Crystal record: Er5Co2Al2 (Pbam)

The starting structure is that of Gd5Co2Al2 (Pbam), with Gd replaced by Er.

VASP relaxed the atoms and the lattice in PBE, with PBE PAW potentials (Al, Co, Er_3), a 520 eV cutoff, Gaussian smearing of 0.1 eV and 4×2×7 k-points along the computed cell's own vectors. The spins are collinear and spin–orbit coupling is left out, so no moment has an orbital part. An atom's moment is the part within a sphere round it, so the atoms' moments needn't add up to the cell's. In a test, a search of spin orders like the one below ended with antiparallel spins for three in four known antiferromagnets, and with parallel ones for seven in eight ferromagnets.

Computing times, on virtual CPUs of a shared Intel Xeon server
Method | k-points | Work | Runs | Total CPU time
PBE (VASP) | 4×2×7 | 1 cell of 18 atoms, relaxed | 11 | 7.3 h
A total includes any relaxation, mostly from another method's geometry, and further runs for band edges, spin states, other properties or references, whose cells and meshes can differ.

The 4f electrons of Er are frozen in the core, as in Er³⁺, so no computed moment includes theirs. By Hund's rules the free ion has 9 μB, from spin and orbit together, and a crystal's field can lower that. The PBE formation energy is against the pure elements, each relaxed by the same method, and has no fitted corrections. In a test on known compounds, such values lay typically 0.05 eV per atom from measured enthalpies, and over 0.18 in one case of ten. It doesn't show whether the crystal is stable against other compounds.

The crystal is orthorhombic (Pbam). Its 18-atom cell in JSON:
{"lattice_angstrom": [[6.9797, 0.0, 0.0], [0.0, 13.7895, 0.0], [0.0, 0.0, 4.1077]], "species": ["Al", "Al", "Al", "Al", "Co", "Co", "Co", "Co", "Er", "Er", "Er", "Er", "Er", "Er", "Er", "Er", "Er", "Er"], "fractional": [[0.703, 0.8653, 0.5], [0.297, 0.1347, 0.5], [0.203, 0.6347, 0.5], [0.797, 0.3653, 0.5], [0.8787, 0.9425, 0.0], [0.1213, 0.0575, 0.0], [0.3787, 0.5575, 0.0], [0.6213, 0.4425, 0.0], [0.8462, 0.0902, 0.5], [0.1538, 0.9098, 0.5], [0.3462, 0.4098, 0.5], [0.6538, 0.5902, 0.5], [0.5, 0.0, 0.0], [0.0, 0.5, 0.0], [0.4377, 0.7554, 0.0], [0.5623, 0.2446, 0.0], [0.9377, 0.7446, 0.0], [0.0623, 0.2554, 0.0]]}

Spin moments in μB, without the 4f electrons of Er, in the same order of atoms:
PBE: 0.00 0.00 0.00 0.00 0.34 0.34 −0.34 −0.34 −0.01 −0.01 0.01 0.01 −0.03 0.03 0.01 0.01 −0.01 −0.01

Net spin moment of the 18-atom cell, without the 4f electrons of Er: PBE gives 0.00 μB
Formation energy: PBE gives −0.350 eV/atom
Volume: PBE gives 21.96 Å³ per atom

In PBE the state given has antiparallel spins that cancel, and no gap or one of under 0.1 eV. Its spins started with sizes of 2.5 μB on Co. The crystal was first relaxed from a start with parallel spins, and two other patterns of signs were then tried at that geometry. The lower lay 6 meV per atom of Co below the first state, so it was relaxed in its turn and is the one given. The first had no atom with a moment of 0.1 μB or more, with a net moment of 0.00 μB for this cell. So small a difference leaves the true order open. The relaxation kept the symmetry of the atoms and their starting spins. Any distortions of under 0.02 Å were then averaged out.